Relaxed structures: Mg4SnSiO8

In Mg4SnSiO8, every Sn atom was replaced by Ti, Ge or W. Each began in the structure of Mg4SnSiO8, and the atoms and the lattice relaxed within its symmetry.

Mg4TiSiO8 (P3m1), relaxed in r2SCAN (VASP):
{"group": "P3m1", "cell": {"a": 5.966, "c": 4.918}, "sites": [["Mg", "1a", 0, 0, 0.0122], ["Mg", "3d", 0.0039, 0.5019, 0.4976], ["O", "1b", "1/3", "2/3", 0.2614], ["O", "1c", "2/3", "1/3", 0.6916], ["O", "3d", 0.1893, 0.3785, 0.7817], ["O", "3d", 0.3559, 0.1779, 0.236], ["Si", "1b", "1/3", "2/3", 0.929], ["Ti", "1c", "2/3", "1/3", 0.0599]]}

Mg4WSiO8 (P3m1), unstable to distortion according to a learned potential, relaxed in PBEsol (VASP):
{"group": "P3m1", "cell": {"a": 5.957, "c": 5.044}, "sites": [["Mg", "1a", 0, 0, 0.0213], ["Mg", "3d", 0.008, 0.504, 0.49], ["O", "1b", "1/3", "2/3", 0.2603], ["O", "1c", "2/3", "1/3", 0.6715], ["O", "3d", 0.188, 0.376, 0.7868], ["O", "3d", 0.3514, 0.1757, 0.2492], ["Si", "1b", "1/3", "2/3", 0.9324], ["W", "1c", "2/3", "1/3", 0.0369]]}
